Relaxed structures: H3AlO3

In H3AlO3, every Al atom was replaced by Sc, Ga or In. Each began in the structure of H3AlO3, and the atoms and the lattice relaxed within its symmetry.

H3ScO3 (P21/c), relaxed in PBE+D3(BJ) (VASP):
{"group": "P2_1/c", "cell": {"a": 4.816, "b": 9.621, "c": 5.532, "beta": 100.2}, "sites": [["H", "4e", 0.2014, 0.0655, 0.8505], ["H", "4e", 0.3733, 0.1933, 0.1502], ["H", "4e", 0.4425, 0.6274, 0.799], ["O", "4e", 0.1706, 0.1677, 0.1161], ["O", "4e", 0.2226, 0.0337, 0.683], ["O", "4e", 0.3109, 0.7028, 0.8262], ["Sc", "4e", 0.0514, 0.6616, 0.0855]]}

H3GaO3 (P21/c), relaxed in PBE+D3(BJ) (VASP):
{"group": "P2_1/c", "cell": {"a": 4.762, "b": 8.992, "c": 5.266, "beta": 102.2}, "sites": [["Ga", "4e", 0.0353, 0.6649, 0.0599], ["H", "4e", 0.2, 0.0496, 0.861], ["H", "4e", 0.3813, 0.1899, 0.1895], ["H", "4e", 0.3974, 0.6173, 0.772], ["O", "4e", 0.1752, 0.1629, 0.1453], ["O", "4e", 0.2306, 0.0238, 0.6855], ["O", "4e", 0.2893, 0.7037, 0.8158]]}

H3InO3 (P21/c), relaxed in PBE+D3(BJ) (VASP):
{"group": "P2_1/c", "cell": {"a": 4.845, "b": 9.852, "c": 5.698, "beta": 100.22}, "sites": [["H", "4e", 0.1942, 0.0611, 0.8455], ["H", "4e", 0.3682, 0.1917, 0.1439], ["H", "4e", 0.43, 0.6306, 0.7892], ["In", "4e", 0.0464, 0.6623, 0.0839], ["O", "4e", 0.1688, 0.1613, 0.1078], ["O", "4e", 0.2304, 0.0334, 0.6854], ["O", "4e", 0.3256, 0.7095, 0.836]]}

H3GaO3 (P21/c), held on the lattice of H3AlO3, relaxed in PBE+D3(BJ) (VASP):
{"group": "P2_1/c", "cell": {"a": 4.733, "b": 8.659, "c": 5.063, "beta": 103.91}, "sites": [["Ga", "4e", 0.0337, 0.6646, 0.0546], ["H", "4e", 0.2114, 0.0502, 0.8844], ["H", "4e", 0.3914, 0.1907, 0.2084], ["H", "4e", 0.4013, 0.6078, 0.7694], ["O", "4e", 0.1849, 0.1582, 0.1562], ["O", "4e", 0.2411, 0.0232, 0.7012], ["O", "4e", 0.2917, 0.6976, 0.8129]]}
